Trigonal HfNbGe2 from first principles

HfNbGe2 was derived from HfTiGe2 (R-3m; itself made from TiC by substitution) by replacing Ti by Nb.

How was it computed?
We optimised the atoms and lattice with plane-wave PBE in VASP, keeping the symmetry. For comparison we relaxed it with the machine-learned potential PET-OMat-S.

Computing times, on virtual CPUs of a shared server
Method | k-points | One run
PBE (VASP) | 11×11×11 | not given
r2SCAN (GPAW) | 11×11×11 | 2.5 min on 8 CPUs
PET-OMat-S | n/a | under 1 s on 1 CPU
One run is the wall time to compute the 4-atom cell from scratch, at fixed geometry with those k-points, plus any analysis of its bands, orbitals and charges, which differs between methods.

The plasma energy is the unscreened one, from the bands' slopes on the Fermi surface, which was sampled on a fine grid of its own, and not on the k-mesh. It is not the plasmon's energy, which is shifted by transitions between bands. Among metals that have been measured, Drude fits to optical data mostly come within 10% of such values for simple and noble metals. They are up to about 40% lower for transition metals and their compounds, and lower still for strongly correlated ones. The mean over directions is a root mean square. Spin-orbit coupling can matter with Hf: in tests on metals with 5d elements, it lowered the plasma energy by 5% typically and 17% at most. The product ρλ of resistivity and mean free path follows from the Fermi surface alone, which was sampled on a fine grid of its own, and not on the k-mesh. It assumes one mean free path λ for all electrons, and gives neither ρ nor λ by itself. The smaller it is, the less resistivity a thin film's or wire's surfaces add. As a guide to real films it is rough: among metals that have been measured, fits to resistivity against thickness match it for some, and are larger for most, at times tenfold. The mean over directions is a harmonic one. Spin-orbit coupling can matter with Hf: in tests on W and Pt, it raised ρλ by 10 to 25%.

Where are the atoms?
The crystal is trigonal (R-3m). Its primitive cell in extended XYZ format, in Å:
4
Lattice="1.8763 3.2499 0 -1.8763 3.2499 0 0 -2.1666 6.2461" pbc="T T T"
Nb 0 0 0
Ge 0 4.333 1.509
Ge 0 0 4.737
Hf 0 2.167 3.123

What does the calculation predict?
Formation energy (eV/atom): PBE gives −0.351, PET-OMat-S gives −0.358
Volume per atom (Å³): PBE gives 19.04, PET-OMat-S gives 19.13
Drude plasma energy (mean over directions), in eV: PBE gives 3.84
Resistivity times mean free path, ρλ (mean over directions), in 10⁻¹⁶ Ω m²: PBE gives 15.2

It has no band gap in PBE.

What is known of its stability?
At 0 K, PET-OMat-S finds no imaginary vibration in a supercell of 32 atoms.